Relaxed structures: ZnCN2

In ZnCN2, one Zn atom in 8 was replaced by Ca or Zr. All runs used one cell of 32 atoms, in which the atoms and the lattice relaxed.

ZnCN2 (C2), relaxed in r2SCAN (VASP):
{"group": "C2", "cell": {"a": 10.321, "b": 8.775, "c": 5.427, "beta": 121.7}, "sites": [["C", "2a", 0, 0.8184, 0], ["C", "2b", 0, 0.1815, 0.5], ["C", "4c", 0.1815, 0.5, 0.9317], ["N", "4c", 0.0589, 0.1776, 0.3543], ["N", "4c", 0.0591, 0.8223, 0.2636], ["N", "4c", 0.1776, 0.5589, 0.7231], ["N", "4c", 0.1777, 0.441, 0.1325], ["Zn", "2a", 0, 0.2955, 0], ["Zn", "2b", 0, 0.7044, 0.5], ["Zn", "4c", 0.2044, 0.0001, 0.4543]]}

Ca substituting for Zn in ZnCN2 (C2), 1 in 8, relaxed in r2SCAN (VASP):
32
Lattice="-4.3607 4.357 2.7479 4.5012 4.5226 2.7031 4.5547 4.5522 -8.2477" pbc="T T T"
N 5 7.488 -5.927
N 1.772 5.124 -5.076
C 5.056 6.893 -4.837
N 7.335 9.699 -4.587
N 1.61 8.177 -4.323
N 5.145 6.32 -3.766
N 3.874 11.698 -3.649
C 6.812 9.647 -3.475
Zn 2.236 4.079 -3.433
C 2.247 8.211 -3.284
N 2.935 8.262 -2.264
C -0.525 6.656 -2.068
Zn 4.932 11.162 -2.064
C 0.758 2.168 -2.05
Zn 4.173 6.671 -2.027
N 2.823 5.142 -1.841
N -0.522 7.212 -0.977
N 0.808 1.64 -0.95
Zn 2.376 9.407 -0.775
C 2.319 5.11 -0.72
N 5.271 7.218 -0.463
N 3.915 10.635 -0.462
N -1.403 3.673 0.127
N 1.808 5.163 0.395
Zn -0.322 2.056 0.596
Zn 0.597 6.811 0.585
N 1.792 8.386 0.775
C 2.465 8.299 1.801
Zn 2.17 4.114 2.044
Ca -1.685 4.568 2.202
N -0.234 6.41 2.307
C -0.416 6.808 3.439

Ca substituting for Zn in ZnCN2 (C2), 1 in 8, relaxed in PBEsol (VASP):
32
Lattice="-4.3575 4.3671 2.7455 4.493 4.5305 2.6971 4.5512 4.552 -8.2239" pbc="T T T"
N 5.012 7.493 -5.917
N 1.764 5.126 -5.056
C 5.06 6.906 -4.818
N 7.329 9.711 -4.58
N 1.635 8.149 -4.329
N 5.146 6.337 -3.738
N 3.867 11.718 -3.632
C 6.8 9.657 -3.465
Zn 2.24 4.09 -3.421
C 2.251 8.201 -3.273
N 2.922 8.266 -2.237
C -0.535 6.668 -2.06
Zn 4.921 11.168 -2.058
C 0.766 2.181 -2.032
Zn 4.174 6.692 -2.013
N 2.827 5.162 -1.843
N -0.533 7.219 -0.962
N 0.814 1.658 -0.924
Zn 2.364 9.423 -0.764
C 2.319 5.127 -0.718
N 5.277 7.233 -0.459
N 3.893 10.657 -0.466
N -1.427 3.664 0.153
N 1.804 5.179 0.4
Zn -0.328 2.065 0.605
Zn 0.593 6.816 0.586
N 1.786 8.385 0.768
C 2.447 8.3 1.807
Zn 2.171 4.122 2.034
Ca -1.696 4.585 2.195
N -0.254 6.414 2.292
C -0.425 6.82 3.428

Zr substituting for Zn in ZnCN2 (C2), 1 in 8, relaxed in r2SCAN (VASP):
32
Lattice="-4.3444 4.2437 2.7281 4.4829 4.3876 2.7036 4.513 4.3662 -8.1231" pbc="T T T"
N 4.841 7.196 -5.818
N 1.788 5.222 -4.913
C 4.945 6.662 -4.686
N 7.161 9.231 -4.461
N 1.405 8.464 -4.3
C 2.563 8.174 -3.656
N 5.134 6.096 -3.636
N 3.876 11.409 -3.576
Zn 2.23 4.08 -3.349
C 6.691 9.384 -3.343
N 2.903 8.079 -2.417
C 0.866 2.03 -2.088
C -0.595 6.457 -2
Zn 4.135 6.643 -1.992
Zn 4.912 11.095 -1.863
N 2.891 5.018 -1.728
N 1.015 1.356 -1.072
N -0.602 7.001 -0.901
Zn 2.319 8.986 -0.815
C 2.3 4.964 -0.658
N 5.222 7.106 -0.387
N 3.843 10.324 -0.404
N -1.443 3.308 0.304
N 1.694 4.967 0.409
Zn 0.514 6.596 0.643
Zn -0.043 1.479 0.691
N 1.858 8.048 0.891
C 2.461 7.897 1.948
Zn 2.033 3.949 2.038
Zr -1.625 4.221 2.273
N -0.388 5.987 2.349
C -0.483 6.531 3.458
